Relaxed structures: CoSe2

The outermost plane of Se on both faces of a (100) film of CoSe2 was replaced by S or Te. The film has 9 atoms in its cell. They relaxed, at the in-plane lattice that an earlier step gave it.

A (100) film of CoSe2, about 9 Å thick, relaxed in PBEsol (our DFT code):
9
Lattice="3.5239 0 0 0 4.777 0 0 0 20.6415" pbc="T T F"
Se 1.762 1.311 6.594
Co 0 2.425 7.593
Se 1.762 3.846 8.104
Se 0 1.392 9.574
Co 1.762 0.038 10.321
Se 0 3.46 11.067
Se 1.762 1.006 12.538
Co 0 2.427 13.049
Se 1.762 3.541 14.048

A (100) film of CoSe2, about 9 Å thick, relaxed in LDA (CP2K):
9
Lattice="3.5239 0 0 0 4.777 0 0 0 20.6415" pbc="T T F"
Se 1.762 1.318 6.614
Co 0 2.427 7.604
Se 1.762 3.846 8.113
Se 0 1.387 9.578
Co 1.762 0.038 10.321
Se 0 3.466 11.063
Se 1.762 1.007 12.529
Co 0 2.426 13.037
Se 1.762 3.535 14.027

A (100) film of CoSe2, about 9 Å thick, with S for the outermost Se, relaxed in PBEsol (our DFT code):
9
Lattice="3.5239 0 0 0 4.777 0 0 0 20.4535" pbc="T T F"
S 1.762 1.415 6.672
Co 0 2.403 7.487
Se 1.762 3.902 7.973
Se 0 1.393 9.491
Co 1.762 0.038 10.227
Se 0 3.459 10.963
Se 1.762 0.951 12.48
Co 0 2.449 12.966
S 1.762 3.437 13.781

A (100) film of CoSe2, about 9 Å thick, with S for the outermost Se, relaxed in LDA (CP2K):
9
Lattice="3.5239 0 0 0 4.777 0 0 0 20.4535" pbc="T T F"
S 1.762 1.429 6.694
Co 0 2.399 7.499
Se 1.762 3.9 7.983
Se 0 1.387 9.495
Co 1.762 0.038 10.227
Se 0 3.466 10.958
Se 1.762 0.953 12.47
Co 0 2.453 12.954
S 1.762 3.424 13.759

A (100) film of CoSe2, about 9 Å thick, with Te for the outermost Se, relaxed in PBEsol (our DFT code):
9
Lattice="3.5239 0 0 0 4.777 0 0 0 20.4535" pbc="T T F"
Te 1.762 1.259 6.281
Co 0 2.446 7.506
Se 1.762 3.823 8.036
Se 0 1.389 9.466
Co 1.762 0.038 10.227
Se 0 3.464 10.988
Se 1.762 1.029 12.418
Co 0 2.406 12.947
Te 1.762 3.593 14.172

A (100) film of CoSe2, about 9 Å thick, with Te for the outermost Se, relaxed in LDA (CP2K):
9
Lattice="3.5239 0 0 0 4.777 0 0 0 20.4535" pbc="T T F"
Te 1.762 1.263 6.283
Co 0 2.449 7.518
Se 1.762 3.814 8.053
Se 0 1.383 9.469
Co 1.762 0.038 10.227
Se 0 3.469 10.985
Se 1.762 1.039 12.4
Co 0 2.403 12.935
Te 1.762 3.59 14.171
